Relaxed structures: Y6FeIn2

In Y6FeIn2, one In atom in 6 was replaced by Al or Ga. All runs used one cell of 27 atoms, in which the atoms and the lattice relaxed.

Y6FeIn2 (P-62m), spin-polarized, relaxed in r2SCAN:
{"group": "P-62m", "cell": {"a": 8.609, "c": 3.94}, "sites": [["Fe", "1a", 0, 0, 0], ["In", "2d", "1/3", "2/3", 0.5], ["Y", "3f", 0, 0.403, 0], ["Y", "3g", 0, 0.7606, 0.5]]}

Y6FeIn2 (P-62m), spin-polarized, relaxed in PBEsol:
{"group": "P-62m", "cell": {"a": 8.499, "c": 3.764}, "sites": [["Fe", "1a", 0, 0, 0], ["In", "2d", "1/3", "2/3", 0.5], ["Y", "3f", 0, 0.3945, 0], ["Y", "3g", 0, 0.7655, 0.5]]}

Y6FeIn2 (P-62m), spin-polarized, relaxed in r2SCAN+rVV10:
{"group": "P-62m", "cell": {"a": 8.574, "c": 3.921}, "sites": [["Fe", "1b", 0, 0, 0.5], ["In", "2c", "1/3", "2/3", 0], ["Y", "3f", 0, 0.7602, 0], ["Y", "3g", 0, 0.4029, 0.5]]}

Al substituting for In in Y6FeIn2 (P-62m), 1 in 6, spin-polarized, relaxed in r2SCAN:
{"group": "R3", "cell": {"a": 14.87, "c": 11.806}, "sites": [["Al", "3a", 0, 0, 0.4994], ["Fe", "9b", 0.0006, 0.3325, 0.6667], ["In", "3a", 0, 0, 0.1678], ["In", "3a", 0, 0, 0.8328], ["In", "9b", 0, 0.6665, 0.5001], ["Y", "9b", 0.0792, 0.4927, 0.8333], ["Y", "9b", 0.0794, 0.493, 0.5007], ["Y", "9b", 0.0797, 0.2521, 0.4994], ["Y", "9b", 0.1963, 0.1325, 0.665], ["Y", "9b", 0.1965, 0.1327, 0.3349], ["Y", "9b", 0.1989, 0.1338, 0.0001]]}

Al substituting for In in Y6FeIn2 (P-62m), 1 in 6, spin-polarized, relaxed in PBEsol (doubtful: this method may have relaxed the cell to another structure than the given one):
{"group": "R3", "cell": {"a": 14.678, "c": 11.294}, "sites": [["Al", "3a", 0, 0, 0.8213], ["Fe", "9b", 0.0138, 0.3165, 0.0013], ["In", "3a", 0, 0, 0.1891], ["In", "3a", 0, 0, 0.484], ["In", "9b", 0.0046, 0.6684, 0.4995], ["Y", "9b", 0.0713, 0.4809, 0.1669], ["Y", "9b", 0.0782, 0.2514, 0.8212], ["Y", "9b", 0.0806, 0.4946, 0.8486], ["Y", "9b", 0.1908, 0.1225, 0], ["Y", "9b", 0.1924, 0.1342, 0.6613], ["Y", "9b", 0.1978, 0.7452, 0.003]]}

Al substituting for In in Y6FeIn2 (P-62m), 1 in 6, spin-polarized, relaxed in r2SCAN+rVV10:
{"group": "R3", "cell": {"a": 14.813, "c": 11.747}, "sites": [["Al", "3a", 0, 0, 0.8328], ["Fe", "9b", 0.0006, 0.3326, 0], ["In", "3a", 0, 0, 0.166], ["In", "3a", 0, 0, 0.5011], ["In", "9b", 0.0002, 0.6668, 0.1668], ["Y", "9b", 0.0794, 0.493, 0.1667], ["Y", "9b", 0.0796, 0.4932, 0.834], ["Y", "9b", 0.0798, 0.252, 0.8327], ["Y", "9b", 0.1965, 0.1325, 0.9983], ["Y", "9b", 0.1967, 0.1328, 0.6682], ["Y", "9b", 0.1988, 0.1338, 0.3334]]}

Ga substituting for In in Y6FeIn2 (P-62m), 1 in 6, spin-polarized, relaxed in r2SCAN:
{"group": "R3", "cell": {"a": 14.804, "c": 11.857}, "sites": [["Fe", "9b", 0.0063, 0.3392, 0.3336], ["Ga", "3a", 0, 0, 0.4982], ["In", "3a", 0, 0, 0.1482], ["In", "3a", 0, 0, 0.8524], ["In", "9b", 0.0025, 0.667, 0.1666], ["Y", "9b", 0.0755, 0.491, 0.8302], ["Y", "9b", 0.0785, 0.4927, 0.5056], ["Y", "9b", 0.0796, 0.2492, 0.498], ["Y", "9b", 0.1882, 0.1274, 0.3313], ["Y", "9b", 0.1893, 0.1275, 0.6673], ["Y", "9b", 0.1954, 0.7347, 0.6678]]}

Ga substituting for In in Y6FeIn2 (P-62m), 1 in 6, spin-polarized, relaxed in PBEsol (doubtful: this method may have relaxed the cell to another structure than the given one):
{"group": "R3", "cell": {"a": 14.522, "c": 11.472}, "sites": [["Fe", "9b", 0.015, 0.3101, 0.0032], ["Ga", "3a", 0, 0, 0.824], ["In", "3a", 0, 0, 0.1986], ["In", "3a", 0, 0, 0.4658], ["In", "9b", 0.0087, 0.6704, 0.4985], ["Y", "9b", 0.0673, 0.4781, 0.1661], ["Y", "9b", 0.0778, 0.2488, 0.8181], ["Y", "9b", 0.0804, 0.4953, 0.8563], ["Y", "9b", 0.1823, 0.13, 0.6564], ["Y", "9b", 0.1834, 0.1189, 0.0021], ["Y", "9b", 0.1935, 0.7485, 0.0031]]}

Ga substituting for In in Y6FeIn2 (P-62m), 1 in 6, spin-polarized, relaxed in r2SCAN+rVV10:
{"group": "R3", "cell": {"a": 14.742, "c": 11.803}, "sites": [["Fe", "9b", 0.0065, 0.3391, 0.3336], ["Ga", "3a", 0, 0, 0.4984], ["In", "3a", 0, 0, 0.1479], ["In", "3a", 0, 0, 0.8525], ["In", "9b", 0.0025, 0.6671, 0.1665], ["Y", "9b", 0.0757, 0.4912, 0.8302], ["Y", "9b", 0.0787, 0.4929, 0.5057], ["Y", "9b", 0.0795, 0.2488, 0.4981], ["Y", "9b", 0.1884, 0.1275, 0.3311], ["Y", "9b", 0.1896, 0.1277, 0.6675], ["Y", "9b", 0.1953, 0.735, 0.6677]]}
